Relaxed structures: RuNiGe4

Biaxial strain was applied to RuNiGe4 in the (10-10) plane. Positive strain is tensile. Indices refer to the conventional cell of the ordered crystal (R-3m). On the cubic axes of the simpler crystal in which Ni and Ru aren't told apart, (10-10) is of the type {211}. The atoms and the rest of the lattice relaxed, so that the only stress is the imposed one.

RuNiGe4 (R-3m), -1% biaxial strain in the (10-10) plane, relaxed in r2SCAN (VASP):
{"group": "C2/m", "cell": {"a": 7.136, "b": 4.022, "c": 7.081, "beta": 109.72}, "sites": [["Ge", "4i", 0.125, 0.5, 0.8655], ["Ge", "4i", 0.1282, 0, 0.3804], ["Ni", "2d", 0, 0.5, 0.5], ["Ru", "2a", 0, 0, 0]]}

RuNiGe4 (R-3m), -1% biaxial strain in the (10-10) plane, relaxed in PBEsol (Quantum ESPRESSO):
{"group": "C2/m", "cell": {"a": 7.119, "b": 4.012, "c": 7.054, "beta": 109.74}, "sites": [["Ge", "4i", 0.125, 0.5, 0.8662], ["Ge", "4i", 0.1282, 0, 0.3805], ["Ni", "2d", 0, 0.5, 0.5], ["Ru", "2a", 0, 0, 0]]}

RuNiGe4 (R-3m), +1% biaxial strain in the (10-10) plane, relaxed in r2SCAN (VASP):
{"group": "C2/m", "cell": {"a": 6.944, "b": 4.103, "c": 7.174, "beta": 108.56}, "sites": [["Ge", "4i", 0.118, 0.5, 0.862], ["Ge", "4i", 0.1246, 0, 0.3771], ["Ni", "2d", 0, 0.5, 0.5], ["Ru", "2a", 0, 0, 0]]}

RuNiGe4 (R-3m), +1% biaxial strain in the (10-10) plane, relaxed in PBEsol (Quantum ESPRESSO):
{"group": "C2/m", "cell": {"a": 6.925, "b": 4.093, "c": 7.147, "beta": 108.61}, "sites": [["Ge", "4i", 0.1183, 0.5, 0.8629], ["Ge", "4i", 0.1247, 0, 0.3773], ["Ni", "2d", 0, 0.5, 0.5], ["Ru", "2a", 0, 0, 0]]}

RuNiGe4 (R-3m), +2% biaxial strain in the (10-10) plane, relaxed in r2SCAN (VASP):
{"group": "C2/m", "cell": {"a": 6.852, "b": 4.144, "c": 7.215, "beta": 107.85}, "sites": [["Ge", "4i", 0.1148, 0.5, 0.8602], ["Ge", "4i", 0.1231, 0, 0.3754], ["Ni", "2d", 0, 0.5, 0.5], ["Ru", "2a", 0, 0, 0]]}

RuNiGe4 (R-3m), +2% biaxial strain in the (10-10) plane, relaxed in PBEsol (Quantum ESPRESSO):
{"group": "C2/m", "cell": {"a": 6.836, "b": 4.134, "c": 7.188, "beta": 107.91}, "sites": [["Ge", "4i", 0.1153, 0.5, 0.8613], ["Ge", "4i", 0.1231, 0, 0.3757], ["Ni", "2d", 0, 0.5, 0.5], ["Ru", "2a", 0, 0, 0]]}

RuNiGe4 (R-3m), +2% biaxial strain in the (10-10) plane, other dimensions held, relaxed in r2SCAN (VASP):
{"group": "C2/m", "cell": {"a": 7.037, "b": 4.144, "c": 7.257, "beta": 108.86}, "sites": [["Ge", "4i", 0.1188, 0.5, 0.8634], ["Ge", "4i", 0.1245, 0, 0.3766], ["Ni", "2d", 0, 0.5, 0.5], ["Ru", "2a", 0, 0, 0]]}

RuNiGe4 (R-3m), +2% biaxial strain in the (10-10) plane, other dimensions held, relaxed in PBEsol (Quantum ESPRESSO):
{"group": "C2/m", "cell": {"a": 7.02, "b": 4.134, "c": 7.229, "beta": 108.89}, "sites": [["Ge", "4i", 0.1191, 0.5, 0.8644], ["Ge", "4i", 0.1246, 0, 0.3768], ["Ni", "2d", 0, 0.5, 0.5], ["Ru", "2a", 0, 0, 0]]}
